Monoclinic Sr2MoW3S12 from first principles

This crystal was built from SrW2O6 (C2/m) by replacing O by S, then replacing 25% of the W by Mo in an ordered pattern.

Method
We optimised the atoms and lattice with plane-wave r2SCAN in VASP, keeping the symmetry. We then ran the hybrid HSE06 (VASP) on the result. For comparison we relaxed it with PBEsol (VASP).

Computing times, on virtual CPUs of a shared AMD EPYC server
Method | k-points | One run
r2SCAN (VASP) | 4×3×3 | 7.4 min on 4 CPUs
PBEsol (VASP) | 4×3×3 | 5.7 min on 2 CPUs
mBEEF (VASP) | 4×3×3 | 11 min on 2 CPUs
HSE06 (VASP) | 2×2×2 | 6.1 min on 16 CPUs
One run is the wall time to compute the 18-atom cell from scratch, at fixed geometry with those k-points, plus any analysis of its bands, orbitals and charges, which differs between methods.

Spin-orbit coupling is left out of the properties listed below, though the crystal holds W. The formation energy's elemental references include the S8 molecule.

Structure
Monoclinic, C2 (No. 5), with a = 14.102 Å, b = 10.682 Å, c = 5.980 Å, β = 107.8°
S 4c (0.1218, 0.7516, 0.226), 4c (0.1211, 0.2495, 0.730), 4c (0.4049, 0.4378, 0.243), 4c (0.0969, 0.4382, 0.261), 4c (0.4054, 0.0606, 0.242), 4c (0.0954, 0.0626, 0.257)
Sr 4c (0.2507, 0.2495, 0.251)
Mo 2a (0, 0.6173, 0)
W 2b (0, 0.1167, 1/2), 2a (0, 0.8834, 0), 2b (0, 0.3831, 1/2)

Sr has 6 S at 2.97 to 3.09 Å.

Properties
Band gap (eV): r2SCAN gives 0.70, HSE06 gives 1.23, PBEsol gives 0.48
Formation energy (eV/atom): r2SCAN gives −0.963, PBEsol gives −0.840
Volume per atom (Å³): r2SCAN gives 23.82, PBEsol gives 23.01
Harmonic-mean electron mass (m_e): r2SCAN gives 0.578, PBEsol gives 0.445

In r2SCAN the gap is direct in this ordered cell; the valence edge is mainly S p and W d; the conduction edge is mainly Mo d and W d.

Stability
At 0 K, the machine-learned potential PET-OMAD-S finds a vibration that is very soft or unstable.